Relaxed structures: IrPdSi

One point defect at a time was put into IrPdSi: Ir-on-Si antisite; Pd vacancy; H interstitial. The perfect cell has 48 atoms. Its lattice was held, and the atoms relaxed.

IrPdSi (F-43m), relaxed in PBEsol:
{"group": "F-43m", "cell": {"a": 5.607}, "sites": [["Ir", "4a", 0, 0, 0], ["Pd", "4b", 0, 0, 0.5], ["Si", "4d", 0.25, 0.25, 0.75]]}

IrPdSi (F-43m), relaxed in r2SCAN+D3(BJ):
{"group": "F-43m", "cell": {"a": 5.602}, "sites": [["Ir", "4a", 0, 0, 0], ["Pd", "4b", 0, 0, 0.5], ["Si", "4d", 0.25, 0.25, 0.75]]}

A neutral Ir-on-Si antisite in IrPdSi (F-43m), 48-atom cell, relaxed in r2SCAN:
{"group": "I-43m", "cell": {"a": 11.253}, "sites": [["Ir", "2a", 0, 0, 0], ["Ir", "8c", 0.1279, 0.1279, 0.8721], ["Ir", "24g", 0.1235, 0.3746, 0.6254], ["Pd", "8c", 0.1305, 0.1305, 0.1305], ["Pd", "24g", 0.1244, 0.1244, 0.6253], ["Si", "6b", 0, 0, 0.5], ["Si", "24g", 0.0008, 0.2511, 0.2511]]}

A neutral Ir-on-Si antisite in IrPdSi (F-43m), 48-atom cell, relaxed in PBEsol:
{"group": "I-43m", "cell": {"a": 11.214}, "sites": [["Ir", "2a", 0, 0, 0], ["Ir", "8c", 0.1277, 0.1277, 0.8723], ["Ir", "24g", 0.1235, 0.3746, 0.6254], ["Pd", "8c", 0.1303, 0.1303, 0.1303], ["Pd", "24g", 0.1244, 0.1244, 0.6255], ["Si", "6b", 0, 0, 0.5], ["Si", "24g", 0.0009, 0.2511, 0.2511]]}

A neutral Ir-on-Si antisite in IrPdSi (F-43m), 48-atom cell, relaxed in r2SCAN+D3(BJ):
{"group": "I-43m", "cell": {"a": 11.204}, "sites": [["Ir", "2a", 0, 0, 0], ["Ir", "8c", 0.128, 0.128, 0.872], ["Ir", "24g", 0.1235, 0.3747, 0.6253], ["Pd", "8c", 0.1305, 0.1305, 0.1305], ["Pd", "24g", 0.1245, 0.1245, 0.6253], ["Si", "6b", 0, 0, 0.5], ["Si", "24g", 0.0008, 0.2511, 0.2511]]}

A neutral Pd vacancy in IrPdSi (F-43m), 48-atom cell, relaxed in r2SCAN:
{"group": "I-43m", "cell": {"a": 11.253}, "sites": [["Ir", "8c", 0.247, 0.247, 0.753], ["Ir", "12d", 0, 0.25, 0.5], ["Ir", "12e", 0, 0, 0.2486], ["Pd", "6b", 0, 0, 0.5], ["Pd", "24g", 0.0014, 0.2484, 0.2484], ["Si", "8c", 0.1167, 0.1167, 0.8833], ["Si", "24g", 0.1245, 0.3736, 0.6264]]}

A neutral Pd vacancy in IrPdSi (F-43m), 48-atom cell, relaxed in PBEsol:
{"group": "I-43m", "cell": {"a": 11.214}, "sites": [["Ir", "8c", 0.2466, 0.2466, 0.7534], ["Ir", "12d", 0, 0.25, 0.5], ["Ir", "12e", 0, 0, 0.2495], ["Pd", "6b", 0, 0, 0.5], ["Pd", "24g", 0.0015, 0.2482, 0.2482], ["Si", "8c", 0.1159, 0.1159, 0.8841], ["Si", "24g", 0.1244, 0.3734, 0.6266]]}

A neutral Pd vacancy in IrPdSi (F-43m), 48-atom cell, relaxed in r2SCAN+D3(BJ):
{"group": "I-43m", "cell": {"a": 11.204}, "sites": [["Ir", "8c", 0.2466, 0.2466, 0.7534], ["Ir", "12d", 0, 0.25, 0.5], ["Ir", "12e", 0, 0, 0.2489], ["Pd", "6b", 0, 0, 0.5], ["Pd", "24g", 0.0016, 0.2483, 0.2483], ["Si", "8c", 0.1159, 0.1159, 0.8841], ["Si", "24g", 0.1245, 0.3734, 0.6266]]}

A neutral H interstitial in IrPdSi (F-43m), 48-atom cell, relaxed in r2SCAN:
{"group": "R3m", "cell": {"a": 15.914, "c": 9.746}, "sites": [["H", "3a", 0, 0, 0.9174], ["Ir", "3a", 0, 0, 0.7549], ["Ir", "9b", 0.0834, 0.1668, 0.4114], ["Ir", "9b", 0.1672, 0.3344, 0.0804], ["Ir", "9b", 0.168, 0.084, 0.0798], ["Ir", "18c", 0.0833, 0.4161, 0.4134], ["Pd", "3a", 0, 0, 0.242], ["Pd", "9b", 0.002, 0.501, 0.2471], ["Pd", "9b", 0.0844, 0.1688, 0.9138], ["Pd", "9b", 0.1638, 0.0819, 0.5807], ["Pd", "18c", 0.0001, 0.2504, 0.2464], ["Si", "3a", 0, 0, 0.4871], ["Si", "9b", 0.0837, 0.1674, 0.1626], ["Si", "9b", 0.1667, 0.3334, 0.83], ["Si", "9b", 0.1703, 0.0852, 0.8307], ["Si", "18c", 0.0842, 0.4172, 0.1634]]}

A neutral H interstitial in IrPdSi (F-43m), 48-atom cell, relaxed in PBEsol:
{"group": "R3m", "cell": {"a": 15.859, "c": 9.711}, "sites": [["H", "3a", 0, 0, 0.92], ["Ir", "3a", 0, 0, 0.7539], ["Ir", "9b", 0.0834, 0.1669, 0.4116], ["Ir", "9b", 0.1671, 0.3342, 0.0803], ["Ir", "9b", 0.1677, 0.0838, 0.0797], ["Ir", "18c", 0.0832, 0.4162, 0.4133], ["Pd", "3a", 0, 0, 0.2426], ["Pd", "9b", 0.0017, 0.5009, 0.247], ["Pd", "9b", 0.0843, 0.1685, 0.9136], ["Pd", "9b", 0.1641, 0.082, 0.5806], ["Pd", "18c", 0.0001, 0.2503, 0.2463], ["Si", "3a", 0, 0, 0.4882], ["Si", "9b", 0.0837, 0.1674, 0.1627], ["Si", "9b", 0.1667, 0.3335, 0.8299], ["Si", "9b", 0.17, 0.085, 0.8304], ["Si", "18c", 0.0841, 0.4171, 0.1633]]}

A neutral H interstitial in IrPdSi (F-43m), 48-atom cell, relaxed in r2SCAN+D3(BJ):
{"group": "R3m", "cell": {"a": 15.844, "c": 9.703}, "sites": [["H", "3a", 0, 0, 0.9178], ["Ir", "3a", 0, 0, 0.7545], ["Ir", "9b", 0.0834, 0.1668, 0.4115], ["Ir", "9b", 0.1672, 0.3343, 0.0804], ["Ir", "9b", 0.1679, 0.084, 0.0798], ["Ir", "18c", 0.0833, 0.4161, 0.4134], ["Pd", "3a", 0, 0, 0.2422], ["Pd", "9b", 0.0019, 0.5009, 0.2471], ["Pd", "9b", 0.0844, 0.1688, 0.9137], ["Pd", "9b", 0.1639, 0.082, 0.5807], ["Pd", "18c", 0.0001, 0.2503, 0.2464], ["Si", "3a", 0, 0, 0.4876], ["Si", "9b", 0.0837, 0.1674, 0.1626], ["Si", "9b", 0.1667, 0.3334, 0.83], ["Si", "9b", 0.1703, 0.0851, 0.8306], ["Si", "18c", 0.0842, 0.4172, 0.1634]]}
